Cubic Ca6SnSiNF from first principles

Ca6SnSiNF was derived from Ca6Sn2NF (Fm-3m) by replacing 50% of the Sn by Si in an ordered pattern.

VASP relaxed the cell in HSE06, with PBE PAW potentials (N, F, Si, Ca_sv, Sn_d), a 520 eV cutoff, Gaussian smearing of 0.02 eV, 25% exact exchange screened at 0.2 1/Å, and energies, forces and stresses corrected to twice the k-points along each axis by r2SCAN's change. A copy was also relaxed with r2SCAN (VASP) and r2SCAN+SOC (our DFT code).

Computing times, on virtual CPUs of a shared AMD EPYC server
Method | k-points | One run
HSE06 (VASP) | 3×3×3 | not given
r2SCAN (VASP) | 5×5×5 | not given
r2SCAN+SOC (our DFT code) | 5×5×5 | 4.1 min on 8 CPUs
HSEsol+SOC (our DFT code) | 3×3×3 | 2.1 min on 4 CPUs
One run is the wall time to compute the 10-atom cell from scratch, at fixed geometry with those k-points, plus any analysis of its bands, orbitals and charges, which differs between methods. Semilocal runs correct the energies, forces and stresses of HSE06 (VASP) for a coarse k-mesh, and a single run's time leaves them out.

Optical values are for the mean permittivity over polarisations, from direct transitions, broadened by 0.1 eV or more, and lack excitons, local fields and phonons. They have a k-mesh of their own (8×8×8), which can leave them a few per cent off. For HSE06 they come from its own bands, often on a coarser mesh. The onset of absorption is not the band gap. In tests on known crystals, it was typically 23% too low in PBEsol and 8% too low in r2SCAN, but 9% too high with the hybrid HSE06. The HSE06 k-mesh is coarse, which can put its gap about 0.05 eV off.

The crystal is cubic (F-43m). Its primitive cell in POSCAR format:
Ca6SnSiNF
1.0
0 4.8472 4.8472
4.8472 0 4.8472
4.8472 4.8472 0
N F Ca Si Sn
1 1 6 1 1
Direct
0 0 0
0.5 0.5 0.5
0.7586 0.2414 0.2414
0.2414 0.7586 0.7586
0.2414 0.7586 0.2414
0.7586 0.2414 0.7586
0.2414 0.2414 0.7586
0.7586 0.7586 0.2414
0.25 0.25 0.25
0.75 0.75 0.75

Property | Method and value
Band gap (eV) | HSE06 gives 0.67, r2SCAN gives 0.39, r2SCAN+SOC gives 0.33
Formation energy (eV/atom) | HSE06 gives −1.216, r2SCAN gives −1.339, r2SCAN+SOC gives −1.338
Volume per atom (Å³) | HSE06 gives 22.78, r2SCAN gives 22.62, r2SCAN+SOC gives 22.50
Onset of strong absorption (10 per μm), in eV | HSE06 gives 1.43, r2SCAN gives 1.19

In HSE06 the gap is direct; the valence edge is mainly Sn p and Si p; the conduction edge is mainly Ca d. LDA in our DFT code disagrees on the band gap, giving 0.00 eV. All-electron LDA in the program Elk disagrees on the band gap, giving 0.08 eV.

At 0 K, LDA in our DFT code finds a vibration that is very soft or unstable.